Relaxed structures: TiCuAl2

In TiCuAl2, every Cu atom was replaced by Ag, Ta or W. Each began in the structure of TiCuAl2, and the atoms and the lattice relaxed within its symmetry.

TiCuAl2 (P4/mmm), relaxed in PBE (VASP):
{"group": "P4/mmm", "cell": {"a": 2.877, "c": 7.13}, "sites": [["Al", "2g", 0, 0, 0.2739], ["Cu", "1d", 0.5, 0.5, 0.5], ["Ti", "1c", 0.5, 0.5, 0]]}

TiAgAl2 (P4/mmm), relaxed in PBE (VASP):
{"group": "P4/mmm", "cell": {"a": 2.9, "c": 7.802}, "sites": [["Ag", "1d", 0.5, 0.5, 0.5], ["Al", "2g", 0, 0, 0.2465], ["Ti", "1c", 0.5, 0.5, 0]]}

TiTaAl2 (P4/mmm), relaxed in PBEsol (our DFT code):
{"group": "P4/mmm", "cell": {"a": 2.807, "c": 8.165}, "sites": [["Al", "2g", 0, 0, 0.2468], ["Ta", "1d", 0.5, 0.5, 0.5], ["Ti", "1c", 0.5, 0.5, 0]]}

TiWAl2 (P4/mmm), unstable to distortion according to a learned potential, relaxed in PBEsol (our DFT code):
{"group": "P4/mmm", "cell": {"a": 2.732, "c": 8.245}, "sites": [["Al", "2g", 0, 0, 0.2515], ["Ti", "1c", 0.5, 0.5, 0], ["W", "1d", 0.5, 0.5, 0.5]]}

TiWAl2 (P4/mmm), unstable to distortion according to a learned potential, relaxed in PBE (VASP):
{"group": "P4/mmm", "cell": {"a": 2.752, "c": 8.315}, "sites": [["Al", "2g", 0, 0, 0.2521], ["Ti", "1c", 0.5, 0.5, 0], ["W", "1d", 0.5, 0.5, 0.5]]}

TiWAl2 (P4/mmm), unstable to distortion according to a learned potential, relaxed in r2SCAN (our DFT code):
{"group": "P4/mmm", "cell": {"a": 2.746, "c": 8.267}, "sites": [["Al", "2g", 0, 0, 0.2521], ["Ti", "1c", 0.5, 0.5, 0], ["W", "1d", 0.5, 0.5, 0.5]]}

TiWAl2 (P4/mmm), held on the lattice of TiCuAl2, relaxed in PBEsol (our DFT code):
{"group": "P4/mmm", "cell": {"a": 2.848, "c": 7.044}, "sites": [["Al", "2g", 0, 0, 0.2498], ["Ti", "1c", 0.5, 0.5, 0], ["W", "1d", 0.5, 0.5, 0.5]]}

TiWAl2 (P4/mmm), held on the lattice of TiCuAl2, relaxed in PBE (VASP):
{"group": "P4/mmm", "cell": {"a": 2.878, "c": 7.129}, "sites": [["Al", "2g", 0, 0, 0.2508], ["Ti", "1c", 0.5, 0.5, 0], ["W", "1d", 0.5, 0.5, 0.5]]}

TiWAl2 (P4/mmm), held on the lattice of TiCuAl2, relaxed in r2SCAN (our DFT code):
{"group": "P4/mmm", "cell": {"a": 2.861, "c": 7.066}, "sites": [["Al", "2g", 0, 0, 0.2501], ["Ti", "1c", 0.5, 0.5, 0], ["W", "1d", 0.5, 0.5, 0.5]]}
